Relaxed structures: TaZn8

Films of TaZn8 were cut with (100) or (110) faces. Each has the bulk's composition, and bare surfaces. Indices refer to the conventional cell of the ordered crystal (I4/mmm). On the cubic axes of the simpler crystal in which Zn and Ta aren't told apart, (100) is of the type {110} and (110) is of the type {100}. The in-plane lattice was held at the bulk's, and all atoms relaxed.

TaZn8 (I4/mmm), relaxed in PBEsol:
{"group": "I4/mmm", "cell": {"a": 8.173, "c": 3.83}, "sites": [["Ta", "2a", 0, 0, 0], ["Zn", "8h", 0.1735, 0.1735, 0.5], ["Zn", "8i", 0, 0.3377, 0]]}

The (100) surface of TaZn8 (I4/mmm), 8.2 Å film, relaxed in r2SCAN:
18
Lattice="8.205 0 0 0 3.8526 0 0 0 19.9221" pbc="T T F"
Zn 0 0 6.442
Zn 2.764 0 6.748
Zn 5.441 0 6.748
Zn 1.338 1.926 7.514
Zn 6.867 1.926 7.514
Ta 4.103 1.926 8.157
Zn 0 0 9.098
Zn 2.657 0 9.474
Zn 5.548 0 9.474
Zn 1.445 1.926 10.448
Zn 6.76 1.926 10.448
Zn 4.103 1.926 10.824
Ta 0 0 11.765
Zn 2.764 0 12.408
Zn 5.441 0 12.408
Zn 1.339 1.926 13.174
Zn 6.867 1.926 13.174
Zn 4.103 1.926 13.48

The (100) surface of TaZn8 (I4/mmm), 8.2 Å film, relaxed in PBEsol:
18
Lattice="8.1727 0 0 0 3.8304 0 0 0 19.9221" pbc="T T F"
Zn 0 0 6.454
Zn 2.752 0 6.742
Zn 5.421 0 6.742
Zn 1.333 1.915 7.564
Zn 6.84 1.915 7.564
Ta 4.086 1.915 8.15
Zn 0 0 9.116
Zn 2.645 0 9.459
Zn 5.528 0 9.459
Zn 1.441 1.915 10.463
Zn 6.732 1.915 10.463
Zn 4.086 1.915 10.806
Ta 0 0 11.773
Zn 2.754 0 12.359
Zn 5.419 0 12.359
Zn 1.335 1.915 13.181
Zn 6.838 1.915 13.181
Zn 4.086 1.915 13.468

The (110) surface of TaZn8 (I4/mmm), 11.6 Å film, relaxed in r2SCAN:
18
Lattice="6.1132 -0.0033 0 -1.212 3.657 0 0 0 22.7893" pbc="T T F"
Zn 3.641 1.207 6.478
Zn 1.26 2.447 6.478
Zn 0 0 6.659
Zn 1.913 0.634 8.519
Ta -0.606 1.828 8.531
Zn 2.988 3.02 8.519
Zn 0 0 10.512
Zn 3.646 1.208 10.461
Zn 1.255 2.445 10.461
Zn 1.861 0.617 12.328
Zn -0.606 1.828 12.277
Zn 3.04 3.037 12.328
Ta 0 0 14.258
Zn 3.594 1.191 14.271
Zn 1.307 2.463 14.271
Zn -0.606 1.828 16.131
Zn 1.866 0.618 16.311
Zn 3.035 3.035 16.311

The (110) surface of TaZn8 (I4/mmm), 11.6 Å film, relaxed in PBEsol:
18
Lattice="6.0881 0.0001 0 -1.205 3.6359 0 0 0 22.7893" pbc="T T F"
Zn 3.627 1.202 6.489
Zn 1.257 2.434 6.489
Zn 0 0 6.653
Zn 1.903 0.631 8.529
Ta -0.603 1.818 8.534
Zn 2.98 3.005 8.529
Zn 0 0 10.512
Zn 3.636 1.205 10.463
Zn 1.247 2.431 10.463
Zn 1.849 0.613 12.326
Zn -0.603 1.818 12.277
Zn 3.034 3.023 12.326
Ta 0 0 14.255
Zn 3.582 1.187 14.26
Zn 1.301 2.449 14.26
Zn -0.603 1.818 16.137
Zn 1.859 0.616 16.3
Zn 3.024 3.02 16.3
